Ru2CuAl (Pmm2)

The starting structure is that of Cu (P6_3/mmc), with 1/2 of the Cu replaced by Ru and 1/4 of the Cu replaced by Al in one ordered arrangement.

How was it computed?
The geometry is from PBEsol (420 eV cutoff) under symmetry constraints. Values from the machine-learned potential MACE-MPA-0 follow a separate relaxation.

Computing times, on virtual CPUs of a shared Intel Xeon (Granite Rapids) server
Method | k-points | One run
PBEsol | 14×9×8 | 75 s on 1 CPU
r2SCAN | 14×9×8 | 1.7 min on 1 CPU
MACE-MPA-0 | n/a | under 1 s on 1 CPU
One run is the wall time to compute the 4-atom cell from scratch, at fixed geometry with those k-points, plus any analysis of its bands, orbitals and charges, which differs between methods.

The plasma energy is the unscreened one, from the bands' slopes on the Fermi surface, which was sampled on a fine grid of its own, and not on the k-mesh. It is not the plasmon's energy, which is shifted by transitions between bands. Among metals that have been measured, Drude fits to optical data mostly come within 10% of such values for simple and noble metals. They are up to about 40% lower for transition metals and their compounds, and lower still for strongly correlated ones. The mean over directions is a root mean square. The resistivity is only the part that phonons cause in a perfect, ordered crystal, by the Boltzmann equation with harmonic phonons and no thermal expansion. In tests, half of 39 compounds measured 1.2 to 2 times PBEsol's, in part from their defects. A third measured more, carbides often several times as much, and a few somewhat less. The mean over directions is the inverse of the mean conductivity, and is near a polycrystal's value.

What does the calculation predict?
Property | Method and value
Formation energy (eV/atom) | PBEsol gives −0.052, MACE-MPA-0 gives −0.090
Volume per atom (Å³) | PBEsol gives 13.12, MACE-MPA-0 gives 13.57
Resistivity from phonons at 300 K (mean over directions), in μΩ cm | PBEsol gives 28.1
Drude plasma energy (mean over directions), in eV | PBEsol gives 4.88

It has no band gap in PBEsol, and the states at the Fermi level are mainly Ru d.

What is known of its stability?
At 0 K, PBEsol finds no imaginary vibration in a supercell of 144 atoms.

Where are the atoms?
The crystal is orthorhombic (Pmm2). Its primitive cell in POSCAR format:
Ru2CuAl
1.0
2.746 0 0
0 4.1562 0
0 0 4.5977
Al Cu Ru
1 1 2
Direct
0 0 0.6739
0.5 0 0.1751
0.5 0.5 0.831
0 0.5 0.32